Relaxed structures: CuInSiO4

In CuInSiO4, every In atom was replaced by Al or Ga. Each began in the structure of CuInSiO4, and the atoms and the lattice relaxed within its symmetry.

CuInSiO4 (Imma), relaxed in PBEsol (our DFT code):
{"group": "Imma", "cell": {"a": 5.731, "b": 7.014, "c": 7.685}, "sites": [["Cu", "4c", 0.25, 0.25, 0.25], ["In", "4b", 0, 0, 0.5], ["O", "8h", 0, 0.0531, 0.7685], ["O", "8i", 0.2418, 0.25, 0.0059], ["Si", "4e", 0, 0.25, 0.8787]]}

CuInSiO4 (Imma), relaxed in mBEEF (VASP):
{"group": "Imma", "cell": {"a": 5.763, "b": 7.02, "c": 7.724}, "sites": [["Cu", "4c", 0.25, 0.25, 0.25], ["In", "4b", 0, 0, 0.5], ["O", "8h", 0, 0.0564, 0.7667], ["O", "8i", 0.2385, 0.25, 0.0037], ["Si", "4e", 0, 0.25, 0.8779]]}

CuAlSiO4 (Imma), relaxed in PBEsol (our DFT code):
{"group": "Imma", "cell": {"a": 5.396, "b": 5.986, "c": 7.981}, "sites": [["Al", "4b", 0, 0, 0.5], ["Cu", "4c", 0.25, 0.25, 0.25], ["O", "8h", 0, 0.0282, 0.7381], ["O", "8i", 0.2476, 0.25, 0.5149], ["Si", "4e", 0, 0.25, 0.8581]]}

CuAlSiO4 (Imma), relaxed in mBEEF (VASP):
{"group": "Imma", "cell": {"a": 5.415, "b": 6.003, "c": 7.927}, "sites": [["Al", "4b", 0, 0, 0.5], ["Cu", "4c", 0.25, 0.25, 0.25], ["O", "8h", 0, 0.0317, 0.7373], ["O", "8i", 0.2491, 0.25, 0.5157], ["Si", "4e", 0, 0.25, 0.8584]]}

CuGaSiO4 (Imma), relaxed in PBEsol (our DFT code):
{"group": "Imma", "cell": {"a": 5.56, "b": 6.324, "c": 7.753}, "sites": [["Cu", "4c", 0.25, 0.25, 0.25], ["Ga", "4b", 0, 0, 0.5], ["O", "8h", 0, 0.0354, 0.7476], ["O", "8i", 0.2471, 0.25, 0.9937], ["Si", "4e", 0, 0.25, 0.8653]]}

CuGaSiO4 (Imma), relaxed in mBEEF (VASP):
{"group": "Imma", "cell": {"a": 5.606, "b": 6.376, "c": 7.691}, "sites": [["Cu", "4c", 0.25, 0.25, 0.25], ["Ga", "4b", 0, 0, 0.5], ["O", "8h", 0, 0.0401, 0.7451], ["O", "8i", 0.2435, 0.25, 0.9919], ["Si", "4e", 0, 0.25, 0.8647]]}

CuGaSiO4 (Imma), held on the lattice of CuInSiO4, relaxed in r2SCAN (our DFT code):
{"group": "Imma", "cell": {"a": 5.727, "b": 6.982, "c": 7.715}, "sites": [["Cu", "4c", 0.25, 0.25, 0.25], ["Ga", "4b", 0, 0, 0.5], ["O", "8h", 0, 0.0554, 0.7425], ["O", "8i", 0.2374, 0.25, 0.9988], ["Si", "4e", 0, 0.25, 0.8649]]}

CuGaSiO4 (Imma), held on the lattice of CuInSiO4, relaxed in PBEsol (our DFT code):
{"group": "Imma", "cell": {"a": 5.731, "b": 7.014, "c": 7.685}, "sites": [["Cu", "4c", 0.25, 0.25, 0.25], ["Ga", "4b", 0, 0, 0.5], ["O", "8h", 0, 0.0543, 0.7441], ["O", "8i", 0.239, 0.25, 0.0006], ["Si", "4e", 0, 0.25, 0.8657]]}

CuGaSiO4 (Imma), held on the lattice of CuInSiO4, relaxed in mBEEF (VASP):
{"group": "Imma", "cell": {"a": 5.763, "b": 7.02, "c": 7.725}, "sites": [["Cu", "4c", 0.25, 0.25, 0.25], ["Ga", "4b", 0, 0, 0.5], ["O", "8h", 0, 0.0575, 0.7398], ["O", "8i", 0.2331, 0.25, 0.9975], ["Si", "4e", 0, 0.25, 0.8634]]}
